Relaxed structures: PdCuAsO

In PdCuAsO, every As atom was replaced by P, Sb or Bi. Each began in the structure of PdCuAsO, and the atoms and the lattice relaxed within its symmetry.

PdCuAsO (P4/nmm), relaxed in MS-PBEl (VASP):
{"group": "P4/nmm", "origin": 2, "cell": {"a": 3.926, "c": 8.665}, "sites": [["As", "2c", 0.25, 0.25, 0.8278], ["Cu", "2c", 0.25, 0.25, 0.5383], ["O", "2b", 0.25, 0.75, 0.5], ["Pd", "2a", 0.25, 0.75, 0]]}

PdCuAsO (P4/nmm), relaxed in r2SCAN+SOC (our DFT code):
{"group": "P4/nmm", "origin": 2, "cell": {"a": 3.91, "c": 8.62}, "sites": [["As", "2c", 0.25, 0.25, 0.8248], ["Cu", "2c", 0.25, 0.25, 0.5346], ["O", "2b", 0.25, 0.75, 0.5], ["Pd", "2a", 0.25, 0.75, 0]]}

PdCuAsO (P4/nmm), relaxed in HSE06 (our DFT code):
{"group": "P4/nmm", "origin": 2, "cell": {"a": 3.929, "c": 8.758}, "sites": [["As", "2c", 0.25, 0.25, 0.8313], ["Cu", "2c", 0.25, 0.25, 0.5098], ["O", "2b", 0.25, 0.75, 0.5], ["Pd", "2a", 0.25, 0.75, 0]]}

PdCuPO (P4/nmm), relaxed in PBEsol (our DFT code):
{"group": "P4/nmm", "origin": 2, "cell": {"a": 3.85, "c": 8.203}, "sites": [["Cu", "2c", 0.25, 0.25, 0.5561], ["O", "2b", 0.25, 0.75, 0.5], ["P", "2c", 0.25, 0.25, 0.8325], ["Pd", "2a", 0.25, 0.75, 0]]}

PdCuPO (P4/nmm), relaxed in MS-PBEl (VASP):
{"group": "P4/nmm", "origin": 2, "cell": {"a": 3.882, "c": 8.346}, "sites": [["Cu", "2c", 0.25, 0.25, 0.5561], ["O", "2b", 0.25, 0.75, 0.5], ["P", "2c", 0.25, 0.25, 0.8373], ["Pd", "2a", 0.25, 0.75, 0]]}

PdCuPO (P4/nmm), relaxed in r2SCAN+SOC (our DFT code):
{"group": "P4/nmm", "origin": 2, "cell": {"a": 3.88, "c": 8.201}, "sites": [["Cu", "2c", 0.25, 0.25, 0.5501], ["O", "2b", 0.25, 0.75, 0.5], ["P", "2c", 0.25, 0.25, 0.8339], ["Pd", "2a", 0.25, 0.75, 0]]}

PdCuPO (P4/nmm), relaxed in HSE06 (our DFT code):
{"group": "P4/nmm", "origin": 2, "cell": {"a": 3.933, "c": 8.398}, "sites": [["Cu", "2c", 0.25, 0.25, 0.5193], ["O", "2b", 0.25, 0.75, 0.5], ["P", "2c", 0.25, 0.25, 0.8485], ["Pd", "2a", 0.25, 0.75, 0]]}

PdCuSbO (P4/nmm), relaxed in PBEsol (our DFT code):
{"group": "P4/nmm", "origin": 2, "cell": {"a": 3.897, "c": 9.409}, "sites": [["Cu", "2c", 0.25, 0.25, 0.5309], ["O", "2b", 0.25, 0.75, 0.5], ["Pd", "2a", 0.25, 0.75, 0], ["Sb", "2c", 0.25, 0.25, 0.8105]]}

PdCuSbO (P4/nmm), relaxed in MS-PBEl (VASP):
{"group": "P4/nmm", "origin": 2, "cell": {"a": 3.943, "c": 9.429}, "sites": [["Cu", "2c", 0.25, 0.25, 0.5303], ["O", "2b", 0.25, 0.75, 0.5], ["Pd", "2a", 0.25, 0.75, 0], ["Sb", "2c", 0.25, 0.25, 0.8139]]}

PdCuSbO (P4/nmm), relaxed in r2SCAN+SOC (our DFT code):
{"group": "P4/nmm", "origin": 2, "cell": {"a": 3.926, "c": 9.443}, "sites": [["Cu", "2c", 0.25, 0.25, 0.5238], ["O", "2b", 0.25, 0.75, 0.5], ["Pd", "2a", 0.25, 0.75, 0], ["Sb", "2c", 0.25, 0.25, 0.8116]]}

PdCuSbO (P4/nmm), relaxed in HSE06 (our DFT code):
{"group": "P4/nmm", "origin": 2, "cell": {"a": 3.944, "c": 9.391}, "sites": [["Cu", "2c", 0.25, 0.25, 0.505], ["O", "2b", 0.25, 0.75, 0.5], ["Pd", "2a", 0.25, 0.75, 0], ["Sb", "2c", 0.25, 0.25, 0.8135]]}

PdCuBiO (P4/nmm), relaxed in PBEsol (our DFT code):
{"group": "P4/nmm", "origin": 2, "cell": {"a": 3.926, "c": 9.409}, "sites": [["Bi", "2c", 0.25, 0.25, 0.7977], ["Cu", "2c", 0.25, 0.25, 0.4974], ["O", "2b", 0.25, 0.75, 0.5], ["Pd", "2a", 0.25, 0.75, 0]]}

PdCuBiO (P4/nmm), relaxed in MS-PBEl (VASP):
{"group": "P4/nmm", "origin": 2, "cell": {"a": 3.961, "c": 9.68}, "sites": [["Bi", "2c", 0.25, 0.25, 0.8048], ["Cu", "2c", 0.25, 0.25, 0.509], ["O", "2b", 0.25, 0.75, 0.5], ["Pd", "2a", 0.25, 0.75, 0]]}

PdCuBiO (P4/nmm), relaxed in r2SCAN+SOC (our DFT code):
{"group": "P4/nmm", "origin": 2, "cell": {"a": 3.903, "c": 10.048}, "sites": [["Bi", "2c", 0.25, 0.25, 0.8043], ["Cu", "2c", 0.25, 0.25, 0.508], ["O", "2b", 0.25, 0.75, 0.5], ["Pd", "2a", 0.25, 0.75, 0]]}

PdCuBiO (P4/nmm), relaxed in HSE06 (our DFT code):
{"group": "P4/nmm", "origin": 2, "cell": {"a": 3.937, "c": 9.726}, "sites": [["Bi", "2c", 0.25, 0.25, 0.8051], ["Cu", "2c", 0.25, 0.25, 0.4961], ["O", "2b", 0.25, 0.75, 0.5], ["Pd", "2a", 0.25, 0.75, 0]]}

PdCuSbO (P4/nmm), held on the lattice of PdCuAsO, relaxed in r2SCAN (our DFT code):
{"group": "P4/nmm", "origin": 2, "cell": {"a": 3.911, "c": 8.615}, "sites": [["Cu", "2c", 0.25, 0.25, 0.4882], ["O", "2b", 0.25, 0.75, 0.5], ["Pd", "2a", 0.25, 0.75, 0], ["Sb", "2c", 0.25, 0.25, 0.7975]]}

PdCuSbO (P4/nmm), held on the lattice of PdCuAsO, relaxed in PBEsol (our DFT code):
{"group": "P4/nmm", "origin": 2, "cell": {"a": 3.879, "c": 8.621}, "sites": [["Cu", "2c", 0.25, 0.25, 0.4784], ["O", "2b", 0.25, 0.75, 0.5], ["Pd", "2a", 0.25, 0.75, 0], ["Sb", "2c", 0.25, 0.25, 0.794]]}

PdCuSbO (P4/nmm), held on the lattice of PdCuAsO, relaxed in MS-PBEl (VASP):
{"group": "P4/nmm", "origin": 2, "cell": {"a": 3.926, "c": 8.663}, "sites": [["Cu", "2c", 0.25, 0.25, 0.4963], ["O", "2b", 0.25, 0.75, 0.5], ["Pd", "2a", 0.25, 0.75, 0], ["Sb", "2c", 0.25, 0.25, 0.8001]]}

PdCuSbO (P4/nmm), held on the lattice of PdCuAsO, relaxed in r2SCAN+SOC (our DFT code):
{"group": "P4/nmm", "origin": 2, "cell": {"a": 3.91, "c": 8.62}, "sites": [["Cu", "2c", 0.25, 0.25, 0.4883], ["O", "2b", 0.25, 0.75, 0.5], ["Pd", "2a", 0.25, 0.75, 0], ["Sb", "2c", 0.25, 0.25, 0.7975]]}

PdCuSbO (P4/nmm), held on the lattice of PdCuAsO, relaxed in HSE06 (our DFT code):
{"group": "P4/nmm", "origin": 2, "cell": {"a": 3.93, "c": 8.757}, "sites": [["Cu", "2c", 0.25, 0.25, 0.4882], ["O", "2b", 0.25, 0.75, 0.5], ["Pd", "2a", 0.25, 0.75, 0], ["Sb", "2c", 0.25, 0.25, 0.8021]]}
